Relaxed structures: SnSi3Ge4

One point defect at a time was put into SnSi3Ge4: Ge-on-Si antisite (next to 1 Ge and 3 Si); Ge vacancy (next to 2 Ge and 2 Sn); Ge vacancy (next to 3 Ge and 1 Si). The perfect cell has 32 atoms. Its lattice was held, and the atoms relaxed.

SnSi3Ge4 (Pm), relaxed in PBE (GPAW):
{"group": "Pm", "cell": {"a": 7.046, "b": 4.069, "c": 7.073, "beta": 109.26}, "sites": [["Ge", "1a", 0.1346, 0, 0.364], ["Ge", "1a", 0.5022, 0, 0.5058], ["Ge", "1a", 0.9991, 0, 0.9956], ["Ge", "1b", 0.6096, 0.5, 0.3644], ["Si", "1a", 0.6203, 0, 0.8785], ["Si", "1b", 0.1353, 0.5, 0.8897], ["Si", "1b", 0.4973, 0.5, 0.9962], ["Sn", "1b", 0.0015, 0.5, 0.506]]}

A neutral Ge-on-Si antisite (next to 1 Ge and 3 Si) in SnSi3Ge4 (Pm), 32-atom cell, relaxed in PBE (GPAW):
32
Lattice="4.7053 0 6.6828 -7.0462 8.1381 -0.0083 -7.0462 -8.1381 -0.0083" pbc="T T T"
Ge -6.952 -4.069 2.423
Ge -3.602 -2.043 2.424
Ge -6.948 -0.002 2.422
Ge 0.095 0 2.431
Ge -3.603 2.035 2.429
Ge -6.948 4.071 2.422
Ge -3.602 6.112 2.424
Ge -3.61 -6.104 2.472
Ge -4.698 -4.064 3.384
Sn -8.221 -2.034 3.369
Sn -1.175 -2.035 3.377
Ge -4.685 -0.008 3.361
Ge 2.348 -0.005 3.392
Sn -8.219 2.035 3.367
Sn -1.174 2.035 3.378
Ge -4.685 4.077 3.361
Si -4.704 -0.036 5.842
Si -4.704 4.106 5.842
Si -1.173 -6.104 5.928
Si -4.741 -4.068 5.867
Si -1.124 -2.042 5.938
Si 2.305 -0.001 5.876
Si -1.128 2.035 5.939
Si -1.124 6.111 5.938
Ge -2.35 -4.065 6.646
Si -5.872 -2.036 6.643
Ge -9.397 -0.004 6.638
Ge -2.325 -0.008 6.644
Ge -5.871 2.035 6.645
Ge -2.325 4.077 6.644
Si 1.174 -2.033 6.652
Si 1.17 2.035 6.655

A neutral Ge vacancy (next to 2 Ge and 2 Sn) in SnSi3Ge4 (Pm), 32-atom cell, relaxed in PBE (GPAW):
31
Lattice="4.7053 0 6.6828 -7.0462 8.1381 -0.0083 -7.0462 -8.1381 -0.0083" pbc="T T T"
Ge -0.102 0 0.149
Ge -6.95 -4.142 2.423
Ge -6.951 0 2.433
Ge -6.95 4.142 2.423
Ge -3.715 -6.155 2.451
Ge -3.474 -1.996 2.451
Ge -3.474 1.996 2.451
Ge -3.715 6.155 2.451
Sn -0.889 -1.588 3.212
Sn -0.889 1.588 3.212
Ge -4.654 -4.034 3.373
Sn -8.297 -2.054 3.392
Ge -4.67 0 3.371
Ge 2.049 0 3.421
Sn -8.297 2.054 3.392
Ge -4.654 4.034 3.373
Si -4.74 -4.069 5.868
Si -1.101 -1.996 5.855
Si -4.741 0 5.869
Si 2.292 0 5.893
Si -1.101 1.996 5.855
Si -4.74 4.069 5.868
Si -1.182 -6.138 5.997
Si -1.182 6.138 5.997
Ge -2.327 -4.041 6.605
Ge -2.33 0 6.634
Ge -2.327 4.041 6.605
Si -5.9 -2.033 6.654
Si 1.167 -2.026 6.671
Si -5.9 2.033 6.654
Si 1.167 2.026 6.671

A neutral Ge vacancy (next to 3 Ge and 1 Si) in SnSi3Ge4 (Pm), 32-atom cell, relaxed in PBE (GPAW):
31
Lattice="4.7053 0 6.6828 -7.0462 8.1381 -0.0083 -7.0462 -8.1381 -0.0083" pbc="T T T"
Ge -0.175 0 0.119
Ge -3.788 -6.155 2.421
Ge -7.023 -4.142 2.392
Ge -3.547 -1.996 2.421
Ge -7.024 0 2.402
Ge -3.547 1.996 2.421
Ge -7.023 4.142 2.392
Ge -3.788 6.155 2.421
Sn -0.961 -1.588 3.181
Sn -0.961 1.588 3.181
Ge -4.727 -4.034 3.343
Ge -4.743 0 3.341
Ge -4.727 4.034 3.343
Sn -8.37 -2.054 3.362
Ge 1.977 0 3.391
Sn -8.37 2.054 3.362
Si -4.813 -4.069 5.838
Si -1.173 -1.996 5.824
Si -4.814 0 5.839
Si -1.173 1.996 5.824
Si -4.813 4.069 5.838
Si 2.219 0 5.863
Si -1.255 -6.138 5.966
Si -1.255 6.138 5.966
Ge -2.4 -4.04 6.574
Si -5.973 -2.033 6.623
Si 1.094 -2.026 6.641
Ge -2.403 0 6.604
Si -5.973 2.033 6.623
Si 1.094 2.026 6.641
Ge -2.4 4.04 6.574
